Relaxed structures: SrCuCo2F8

Films of SrCuCo2F8 were cut with (010) or (100) faces. Each has the bulk's composition, and bare surfaces. Indices refer to the conventional cell of the ordered crystal (Cmmm). The in-plane lattice was held at the bulk's, and all atoms relaxed.

The (100) surface of SrCuCo2F8 (Cmmm), 10.2 Å film, spin-polarized, relaxed in r2SCAN:
36
Lattice="6.5977 0 0 0 7.201 0 0 0 22.7199" pbc="T T F"
F 1.987 3.6 6.663
F 4.611 3.6 6.663
F 3.299 1.215 7.784
Sr 0 3.6 7.792
F 3.299 5.986 7.784
Co 1.722 0 8.015
Co 4.876 0 8.015
F 0 1.184 7.984
Cu 3.299 3.6 7.989
F 0 6.017 7.984
F 1.864 3.6 9.354
F 4.734 3.6 9.354
F 1.918 0 9.979
F 4.68 0 9.979
Sr 0 0 11.36
Cu 3.299 0 11.36
F 3.299 2.276 11.36
F 0 2.377 11.36
Co 1.744 3.6 11.36
Co 4.854 3.6 11.36
F 0 4.824 11.36
F 3.299 4.925 11.36
F 1.918 0 12.741
F 4.68 0 12.741
F 1.864 3.6 13.366
F 4.734 3.6 13.366
Co 1.722 0 14.705
Co 4.876 0 14.705
F 0 1.184 14.736
Cu 3.299 3.6 14.731
F 0 6.017 14.736
F 3.299 1.215 14.936
Sr 0 3.6 14.928
F 3.299 5.986 14.936
F 1.987 3.6 16.057
F 4.611 3.6 16.057

The (100) surface of SrCuCo2F8 (Cmmm), 10.2 Å film, spin-polarized, relaxed in PBEsol:
36
Lattice="6.5249 0 0 0 7.1722 0 0 0 22.7199" pbc="T T F"
F 1.974 3.586 6.666
F 4.551 3.586 6.666
F 3.262 1.196 7.719
F 3.262 5.976 7.719
Sr 0 3.586 7.763
F 0 1.175 7.899
F 0 5.997 7.899
Co 1.707 0 7.999
Co 4.818 0 7.999
Cu 3.262 3.586 8.018
F 1.811 3.586 9.389
F 4.714 3.586 9.389
F 1.852 0 9.918
F 4.673 0 9.918
Sr 0 0 11.36
Cu 3.262 0 11.36
F 3.262 2.28 11.36
F 0 2.372 11.36
Co 1.723 3.586 11.36
Co 4.802 3.586 11.36
F 0 4.8 11.36
F 3.262 4.892 11.36
F 1.852 0 12.802
F 4.673 0 12.802
F 1.811 3.586 13.331
F 4.714 3.586 13.331
Co 1.707 0 14.721
Co 4.818 0 14.721
Cu 3.262 3.586 14.702
F 0 1.175 14.821
F 0 5.997 14.821
F 3.262 1.196 15.001
Sr 0 3.586 14.957
F 3.262 5.976 15.001
F 1.974 3.586 16.054
F 4.551 3.586 16.054

The (100) surface of SrCuCo2F8 (Cmmm), 10.2 Å film, spin-polarized, relaxed in r2SCAN+rVV10:
36
Lattice="6.5883 0 0 0 7.1476 0 0 0 22.7199" pbc="T T F"
F 1.983 3.574 6.672
F 4.605 3.574 6.672
F 3.294 1.223 7.821
Sr 0 3.574 7.802
F 3.294 5.925 7.821
Co 1.713 0 8.021
Co 4.876 0 8.021
F 0 1.18 7.99
Cu 3.294 3.574 8.001
F 0 5.968 7.99
F 1.858 3.574 9.359
F 4.73 3.574 9.359
F 1.92 0 9.983
F 4.669 0 9.983
Sr 0 0 11.36
Cu 3.294 0 11.36
F 3.294 2.255 11.36
F 0 2.359 11.36
Co 1.741 3.574 11.36
Co 4.847 3.574 11.36
F 0 4.789 11.36
F 3.294 4.893 11.36
F 1.92 0 12.737
F 4.669 0 12.737
F 1.858 3.574 13.361
F 4.73 3.574 13.361
Co 1.713 0 14.699
Co 4.876 0 14.699
F 0 1.18 14.73
Cu 3.294 3.574 14.719
F 0 5.968 14.73
F 3.294 1.223 14.899
Sr 0 3.574 14.918
F 3.294 5.925 14.899
F 1.983 3.574 16.048
F 4.605 3.574 16.048
